Tetragonal Zr8Rh from first principles

Zr8Rh was modelled from Nb8Rh (I4/mmm) by replacing Nb by Zr.

Method
We optimised the atoms and lattice with plane-wave r2SCAN in our DFT code, keeping the symmetry. For comparison we relaxed it with the hybrid HSE06 (our DFT code), PBEsol (VASP) and the machine-learned potential MACE-MPA-0.

Computing times, on virtual CPUs of a shared AMD EPYC server
Method | k-points | One run
r2SCAN (our DFT code) | 10×10×10 | 1.9 min on 1 CPU
r2SCAN (VASP) | 10×10×10 | not given
PBEsol (VASP) | 10×10×10 | not given
r2SCAN+D3(BJ) (our DFT code) | 10×10×10 | 80 s on 2 CPUs
HSE06 (our DFT code) | 10×10×10 | 71 s on 16 CPUs
MACE-MPA-0 | n/a | under 1 s on 1 CPU
PBEsol+DMFT (w2dynamics) | 12×12×12 | not given
One run is the wall time to compute the 9-atom cell from scratch, at fixed geometry with those k-points, plus any analysis of its bands, orbitals and charges, which differs between methods. DMFT's k-points and times are for primitive cells, which can have fewer atoms, and one run covers its bands and all the iterations of its loop.

HSE06 tends to make a metal's bands too wide and its moments too large, so a GGA is often nearer to measurement. The density of states is a broadened average over interpolated bands, and can be 20% or more from the value at the Fermi level itself.

Structure
data_Zr8Rh
_symmetry_space_group_name_H-M 'I4/mmm'
_symmetry_Int_Tables_number 139
_cell_length_a 10.849
_cell_length_b 10.849
_cell_length_c 3.304
_cell_angle_alpha 90
_cell_angle_beta 90
_cell_angle_gamma 90
loop_
_atom_site_label
_atom_site_fract_x
_atom_site_fract_y
_atom_site_fract_z
Zr1 0.3444 0.3444 0
Zr2 0 0.3326 0
Rh1 0 0 0

Properties
Method | Formation energy (eV/atom) | Volume per atom (Å³) | Density of states at E_F (states/eV per atom)
r2SCAN | −0.111 | 21.60 | 1.34
HSE06 | −0.085 | 21.55 | 1.08
PBEsol | −0.134 | 20.78 | 1.39
MACE-MPA-0 | −0.125 | 21.94 | n/a

It has no band gap in r2SCAN, and the states at the Fermi level are mainly Zr d. It has none in HSE06 either. Dynamical mean-field theory (PBEsol+DMFT in w2dynamics; U = 4.5 eV and J = 0.67 eV on Rh d) describes the paramagnet at 600 K. Such results depend on U and J. The paramagnet is a Fermi liquid. It has a mass enhancement of 1.0 and no large unscreened d moment.

Stability
At 0 K, MACE-MPA-0 finds it unstable against strain.